Pt5Sn (C2/m)

This crystal was modelled from Pt5In (C2/m) by replacing In by Sn.

How was it computed?
We optimised the atoms and lattice with plane-wave r2SCAN in our DFT code, keeping the symmetry. For comparison we relaxed it with the hybrid HSE06 (our DFT code), PBEsol (our DFT code) and the machine-learned potential PET-OMat-S.

Computing times, on virtual CPUs of a shared AMD EPYC server
Method | k-points | One run
r2SCAN (our DFT code) | 9×9×8 | 1.7 min on 1 CPU
r2SCAN (VASP) | 9×9×8 | not given
PBEsol (our DFT code) | 9×9×8 | 73 s on 1 CPU
MS1 (VASP) | 9×9×8 | not given
r2SCAN (our DFT code, second run) | 9×9×8 | 58 s on 1 CPU
HSE06 (our DFT code) | 7×7×7 | 49 s on 6 CPUs
PET-OMat-S | n/a | under 1 s on 1 CPU
One run is the wall time to compute the 6-atom cell from scratch, at fixed geometry with those k-points, plus any analysis of its bands, orbitals and charges, which differs between methods.

HSE06 tends to make a metal's bands too wide and its moments too large, so a GGA is often nearer to measurement. The density of states is a broadened average over interpolated bands, and can be 20% or more from the value at the Fermi level itself.

What does the calculation predict?
Formation energy (eV/atom): r2SCAN gives −0.221, HSE06 gives −0.324, PBEsol gives −0.221, PET-OMat-S gives −0.210
Volume per atom (Å³): r2SCAN gives 15.98, HSE06 gives 15.84, PBEsol gives 15.73, PET-OMat-S gives 16.45
Bulk modulus (GPa): HSE06 gives 238, PBEsol gives 247, PET-OMat-S gives 191
Density of states at E_F (states/eV per atom): r2SCAN gives 0.68, HSE06 gives 0.47, PBEsol gives 0.74
Shear modulus (GPa): HSE06 gives 44, PBEsol gives 49, PET-OMat-S gives 34
Debye temperature from elasticity (K): HSE06 gives 204, PBEsol gives 215, PET-OMat-S gives 180
Highest phonon at Γ (cm⁻¹): r2SCAN gives 185, HSE06 gives 188, PBEsol gives 190, PET-OMat-S gives 181

It has no band gap in r2SCAN, and the states at the Fermi level are mainly Pt d. It has none in HSE06 either.

What is known of its stability?
At 0 K, r2SCAN finds no imaginary vibration at the zone centre.

Where are the atoms?
The crystal is monoclinic (C2/m). Its primitive cell in POSCAR format:
Pt5Sn
1.0
2.4328 -4.3204 0.0167
2.4328 4.3204 0.0167
-1.5654 0 4.5492
Sn Pt
1 5
Direct
0.5 0.5 0.5
0 0 0
0.6683 0.3317 0
0.3317 0.6683 0
0.8357 0.1643 0.5
0.1643 0.8357 0.5